Relaxed structures: Ti5TaSb2

In Ti5TaSb2, every Ta atom was replaced by Mo, Hf or W. Each began in the structure of Ti5TaSb2, and the atoms and the lattice relaxed within its symmetry.

Ti5TaSb2 (P-4m2), relaxed in LDA (VASP):
{"group": "P-4m2", "cell": {"a": 5.103, "c": 5.161}, "sites": [["Sb", "2g", 0, 0.5, 0.7606], ["Ta", "1d", 0, 0, 0.5], ["Ti", "1a", 0, 0, 0], ["Ti", "4k", 0.2475, 0.5, 0.2603]]}

Ti5TaSb2 (P-4m2), relaxed in mBEEF (VASP):
{"group": "P-4m2", "cell": {"a": 5.162, "c": 5.219}, "sites": [["Sb", "2g", 0, 0.5, 0.7569], ["Ta", "1d", 0, 0, 0.5], ["Ti", "1a", 0, 0, 0], ["Ti", "4k", 0.2485, 0.5, 0.2585]]}

Ti5TaSb2 (P-4m2), relaxed in HSE06 (our DFT code):
{"group": "P-4m2", "cell": {"a": 5.182, "c": 5.229}, "sites": [["Sb", "2g", 0, 0.5, 0.7593], ["Ta", "1d", 0, 0, 0.5], ["Ti", "1a", 0, 0, 0], ["Ti", "4k", 0.2486, 0.5, 0.2612]]}

Ti5TaSb2 (P-4m2), relaxed in rev-vdW-DF2 (CP2K):
{"group": "P-4m2", "cell": {"a": 5.206, "c": 5.27}, "sites": [["Sb", "2g", 0, 0.5, 0.7622], ["Ta", "1d", 0, 0, 0.5], ["Ti", "1a", 0, 0, 0], ["Ti", "4k", 0.2473, 0.5, 0.262]]}

Ti5MoSb2 (P-4m2), relaxed in LDA (VASP):
{"group": "P-4m2", "cell": {"a": 5.066, "c": 5.098}, "sites": [["Mo", "1d", 0, 0, 0.5], ["Sb", "2g", 0, 0.5, 0.7573], ["Ti", "1a", 0, 0, 0], ["Ti", "4k", 0.2487, 0.5, 0.2586]]}

Ti5MoSb2 (P-4m2), relaxed in r2SCAN (our DFT code):
{"group": "P-4m2", "cell": {"a": 5.167, "c": 5.164}, "sites": [["Mo", "1d", 0, 0, 0.5], ["Sb", "2g", 0, 0.5, 0.7563], ["Ti", "1a", 0, 0, 0], ["Ti", "4k", 0.2501, 0.5, 0.2577]]}

Ti5MoSb2 (P-4m2), relaxed in HSE06 (our DFT code):
{"group": "P-4m2", "cell": {"a": 5.166, "c": 5.11}, "sites": [["Mo", "1d", 0, 0, 0.5], ["Sb", "2g", 0, 0.5, 0.754], ["Ti", "1a", 0, 0, 0], ["Ti", "4k", 0.2528, 0.5, 0.255]]}

Ti5HfSb2 (P-4m2), relaxed in LDA (VASP):
{"group": "P-4m2", "cell": {"a": 5.168, "c": 5.165}, "sites": [["Hf", "1d", 0, 0, 0.5], ["Sb", "2g", 0, 0.5, 0.7601], ["Ti", "1a", 0, 0, 0], ["Ti", "4k", 0.252, 0.5, 0.2555]]}

Ti5HfSb2 (P-4m2), relaxed in r2SCAN (our DFT code):
{"group": "P-4m2", "cell": {"a": 5.263, "c": 5.272}, "sites": [["Hf", "1d", 0, 0, 0.5], ["Sb", "2g", 0, 0.5, 0.7581], ["Ti", "1a", 0, 0, 0], ["Ti", "4k", 0.2512, 0.5, 0.2544]]}

Ti5HfSb2 (P-4m2), relaxed in HSE06 (our DFT code):
{"group": "P-4m2", "cell": {"a": 5.259, "c": 5.241}, "sites": [["Hf", "1d", 0, 0, 0.5], ["Sb", "2g", 0, 0.5, 0.7595], ["Ti", "1a", 0, 0, 0], ["Ti", "4k", 0.2523, 0.5, 0.2567]]}

Ti5WSb2 (P-4m2), relaxed in LDA (VASP):
{"group": "P-4m2", "cell": {"a": 5.048, "c": 5.146}, "sites": [["Sb", "2g", 0, 0.5, 0.7617], ["Ti", "1a", 0, 0, 0], ["Ti", "4k", 0.2452, 0.5, 0.2626], ["W", "1d", 0, 0, 0.5]]}

Ti5WSb2 (P-4m2), relaxed in r2SCAN (our DFT code):
{"group": "P-4m2", "cell": {"a": 5.142, "c": 5.214}, "sites": [["Sb", "2g", 0, 0.5, 0.76], ["Ti", "1a", 0, 0, 0], ["Ti", "4k", 0.2466, 0.5, 0.2616], ["W", "1d", 0, 0, 0.5]]}

Ti5WSb2 (P-4m2), relaxed in mBEEF (VASP):
{"group": "P-4m2", "cell": {"a": 5.113, "c": 5.185}, "sites": [["Sb", "2g", 0, 0.5, 0.758], ["Ti", "1a", 0, 0, 0], ["Ti", "4k", 0.2477, 0.5, 0.2605], ["W", "1d", 0, 0, 0.5]]}

Ti5WSb2 (P-4m2), relaxed in HSE06 (our DFT code):
{"group": "P-4m2", "cell": {"a": 5.106, "c": 5.237}, "sites": [["Sb", "2g", 0, 0.5, 0.7606], ["Ti", "1a", 0, 0, 0], ["Ti", "4k", 0.2441, 0.5, 0.2629], ["W", "1d", 0, 0, 0.5]]}

Ti5WSb2 (P-4m2), relaxed in rev-vdW-DF2 (CP2K):
{"group": "P-4m2", "cell": {"a": 5.156, "c": 5.24}, "sites": [["Sb", "2g", 0, 0.5, 0.7638], ["Ti", "1a", 0, 0, 0], ["Ti", "4k", 0.2459, 0.5, 0.2643], ["W", "1d", 0, 0, 0.5]]}
